Monoclinic Ca3Pd2As4 from first principles

The starting structure is a calculated one from the Alexandria database (agm005614272).

How was it computed?
The geometry is from r2SCAN (our DFT code, 500 eV cutoff) under symmetry constraints. Values from PBEsol (our DFT code) and the machine-learned potential MACE-MPA-0 follow a separate relaxation.

Computing times, on virtual CPUs of a shared AMD EPYC server
Method | k-points | One run
r2SCAN (our DFT code) | 7×7×4 | 84 s on 1 CPU
r2SCAN (VASP) | 7×7×4 | not given
PBEsol (our DFT code) | 7×7×4 | 51 s on 1 CPU
rMS-RPBEl (VASP) | 7×7×4 | not given
r2SCAN+SOC (our DFT code) | 7×7×4 | 96 s on 2 CPUs
HSE06 (our DFT code) | 7×7×4 | 94 s on 8 CPUs
HSE12s+SOC (our DFT code) | 7×7×4 | 4.7 min on 16 CPUs
MACE-MPA-0 | n/a | under 1 s on 1 CPU
One run is the wall time to compute the 9-atom cell from scratch, at fixed geometry with those k-points, plus any analysis of its bands, orbitals and charges, which differs between methods.

The density of states is a broadened average over interpolated bands, and can be 20% or more from the value at the Fermi level itself.

What does the calculation predict?
Property | Method and value
Formation energy (eV/atom) | r2SCAN gives −1.008, PBEsol gives −0.908, MACE-MPA-0 gives −0.892
Volume per atom (Å³) | r2SCAN gives 21.60, PBEsol gives 21.05, MACE-MPA-0 gives 22.07
Bulk modulus (GPa) | PBEsol gives 72, MACE-MPA-0 gives 58
Density of states at E_F (states/eV per atom) | r2SCAN gives 0.32, PBEsol gives 0.31

It has no band gap in r2SCAN, and the states at the Fermi level are mainly As p and Pd d. It has none in HSE06 or HSE12s+SOC either.

What is known of its stability?
At 0 K, PBEsol finds no imaginary vibration at the zone centre.

Where are the atoms?
data_Ca3Pd2As4
_symmetry_space_group_name_H-M 'C2/m'
_symmetry_Int_Tables_number 12
_cell_length_a 10.935
_cell_length_b 4.388
_cell_length_c 8.259
_cell_angle_alpha 90
_cell_angle_beta 101.11
_cell_angle_gamma 90
loop_
_atom_site_label
_atom_site_fract_x
_atom_site_fract_y
_atom_site_fract_z
Ca1 0 0 0
Ca2 0.3371 0 0.3351
As1 0.0586 0 0.3849
As2 0.7223 0 0.0602
Pd1 0.6088 0 0.2832